Ag2LiSbS4 (I-42m)

Ag2LiSbS4 was built from Ag2CuSbTe4 (I-42m) by replacing Cu by Li, then replacing Te by S.

VASP relaxed the cell in PBEsol, with PBE PAW potentials (Li_sv, S, Ag, Sb), a 520 eV cutoff, Gaussian smearing of 0.02 eV. A copy was also relaxed with the hybrid HSE06 (VASP), the machine-learned potential PET-OMAD-S+D3(BJ) and the hybrid HSEsol (VASP).

Computing times, on virtual CPUs of a shared Intel Xeon server
Method | k-points | One run
PBEsol (VASP) | 5×5×5 | 68 s on 1 CPU
HSEsol (VASP) | 3×3×3 | 1.8 min on 12 CPUs
HSE06 (VASP) | 3×3×3 | 2.1 min on 12 CPUs
PET-OMAD-S+D3(BJ) | n/a | under 1 s on 1 CPU
One run is the wall time to compute the 8-atom cell from scratch, at fixed geometry with those k-points, plus any analysis of its bands, orbitals and charges, which differs between methods. Semilocal runs correct the energies, forces and stresses of HSEsol (VASP) and HSE06 (VASP) for a coarse k-mesh, and a single run's time leaves them out.

Spin-orbit coupling is left out of the properties listed below, though the crystal holds Sb. The formation energy's elemental references include the S8 molecule. HSEsol is HSE06's screened hybrid on PBEsol in place of PBE. The HSE06 k-mesh is coarse, which can put its gap about 0.1 eV off.

Property | PBEsol | HSE06 | PET-OMAD-S+D3(BJ) | HSEsol
Band gap (eV) | 0.40 | 1.76 | n/a | 1.64
Formation energy (eV/atom) | −0.348 | −0.430 | −0.389 | n/a
Volume per atom (Å³) | 22.90 | 23.85 | 21.86 | 22.94
Bulk modulus (GPa) | 45 | n/a | 48 | n/a
Harmonic-mean electron mass (m_e) | 0.141 | 0.283 | n/a | 0.263
Harmonic-mean hole mass (m_e) | 0.30 | 0.56 | n/a | 0.50
Shear modulus (GPa) | 12 | n/a | 14 | n/a
Debye temperature from elasticity (K) | 200 | n/a | 211 | n/a

In PBEsol the gap is direct; the valence edge is mainly S p and Ag d; the conduction edge is mainly S p, S s and Sb s.

At 0 K, PBEsol finds no imaginary vibration at the zone centre.

The crystal is tetragonal, I-42m (No. 121), with a = 5.707 Å, c = 11.248 Å. Its sites are Li 2a (0, 0, 0); Ag 4d (0, 1/2, 1/4); Sb 2b (0, 0, 1/2); S 8i (0.242, 0.242, 0.3793). Li has 4 S at 2.48 Å; Ag has 4 S at 2.49 Å; Sb has 4 S at 2.38 Å.